Orthorhombic InCr3O4Cl4 from first principles

The starting structure is that of CrOCl (Pmmn), with 1/4 of the Cr replaced by In in one ordered arrangement.

How was it computed?
VASP relaxed the cell in rev-vdW-DF2, with PBE PAW potentials (O, Cl, Cr_pv, In_d), a 520 eV cutoff, Gaussian smearing of 0.02 eV. That geometry also served for local-orbital PBE+U (SIESTA; U = 3.5 eV on Cr 3d).

Computing times, on virtual CPUs of a shared server
Method | k-points | One run
rev-vdW-DF2 (VASP) | 6×6×6 | not given
PBE+U (SIESTA) | 6×6×6 | 3.5 min on 4 CPUs
One run is the wall time to compute the 12-atom cell from scratch, at fixed geometry with those k-points, plus any analysis of its bands, orbitals and charges, which differs between methods.

Bulk InCr3O4Cl4 was computed with parallel spins. At its relaxed geometry under rev-vdW-DF2, one antiparallel start ends about 35 meV per magnetic atom higher, and no other order was tried.

Where are the atoms?
The crystal is orthorhombic (Fmm2). Its primitive cell in extended XYZ format, in Å:
12
Lattice="0 3.885 7.8454 3.3057 0 7.8454 3.3057 3.885 0" pbc="T T T"
O 1.75 3.885 8.31
O 3.306 1.975 7.518
O 4.862 3.885 8.31
O 3.306 5.795 7.518
Cl 3.306 5.859 10.4
Cl 4.792 3.885 5.172
Cl 3.306 1.911 10.4
Cl 1.82 3.885 5.172
Cr 1.653 1.942 0.903
Cr 3.306 3.885 7.086
Cr 4.959 5.827 8.748
In 3.306 3.885 14.609

What does the calculation predict?
Band gap (eV): rev-vdW-DF2 gives 0.93, PBE+U gives 1.84
Formation energy (eV/atom): rev-vdW-DF2 gives −1.649
Spin moment per atom (μB): rev-vdW-DF2 gives 0.75, PBE+U gives 0.75
Volume per atom (Å³): rev-vdW-DF2 gives 16.79
Harmonic-mean hole mass (m_e): rev-vdW-DF2 gives 1.21, PBE+U gives 1.19

In rev-vdW-DF2 the valence edge is mainly Cr d; the conduction edge is mainly Cr d.